Relaxed structures: Y2Ni2BiSb

Films of Y2Ni2BiSb with (11-20) faces were cut to different thicknesses. Each has the bulk's composition, and bare surfaces. Indices refer to the conventional cell of the ordered crystal (R3m). On the cubic axes of the simpler crystal in which Sb and Bi aren't told apart, (11-20) is of the type {110}. The in-plane lattice was held at the bulk's, and all atoms relaxed.

The (11-20) surface of Y2Ni2BiSb (R3m), 4.5 Å film, relaxed in PBE:
12
Lattice="7.8763 0 0 -2.6213 7.4208 0 0 0 15.2719" pbc="T T F"
Bi 3.913 0 6.315
Sb 6.529 3.752 6.497
Y 1.292 1.892 6.605
Y 3.932 5.551 6.62
Ni 4.025 2.759 6.691
Ni -1.301 6.452 6.718
Ni 0.01 2.742 8.554
Ni 2.714 6.47 8.58
Y 5.242 1.841 8.652
Y -0.018 5.603 8.667
Sb 7.839 0.042 8.775
Bi 2.602 3.71 8.957

The (11-20) surface of Y2Ni2BiSb (R3m), 6.8 Å film, relaxed in PBE:
18
Lattice="7.8763 0 0 -2.6213 7.4208 0 0 0 17.5438" pbc="T T F"
Bi 3.918 0.004 6.254
Sb 6.542 3.733 6.428
Y 1.272 1.861 6.527
Y 3.969 5.566 6.527
Ni 3.996 2.784 6.653
Ni -1.334 6.478 6.718
Sb 7.84 0.028 8.772
Y 5.238 1.849 8.772
Ni 0.025 2.71 8.772
Bi 2.595 3.728 8.772
Y -0.008 5.59 8.772
Ni 2.75 6.463 8.772
Ni -1.334 6.478 10.825
Ni 3.996 2.784 10.891
Y 1.272 1.861 11.017
Y 3.969 5.566 11.017
Sb 6.542 3.733 11.116
Bi 3.918 0.004 11.289

The (11-20) surface of Y2Ni2BiSb (R3m), 9.1 Å film, relaxed in PBE:
24
Lattice="7.8763 0 0 -2.6213 7.4208 0 0 0 19.8157" pbc="T T F"
Bi 3.92 0.002 6.279
Sb 6.549 3.73 6.438
Y 1.273 1.864 6.572
Y 3.968 5.566 6.556
Ni 4.003 2.78 6.663
Ni -1.324 6.471 6.728
Y 5.258 1.864 8.732
Y -0.023 5.567 8.747
Ni 2.708 6.491 8.729
Sb 7.847 0.014 8.771
Ni -0.01 2.739 8.771
Bi 2.61 3.727 8.774
Bi 3.921 0.016 11.042
Sb 6.536 3.724 11.045
Ni -1.321 6.45 11.044
Y 1.288 1.856 11.069
Ni 4.019 2.781 11.087
Y 3.947 5.574 11.083
Ni -0.013 2.76 13.087
Y -0.038 5.574 13.244
Ni 2.692 6.491 13.153
Y 5.278 1.856 13.259
Sb 7.86 0.02 13.378
Bi 2.609 3.712 13.536
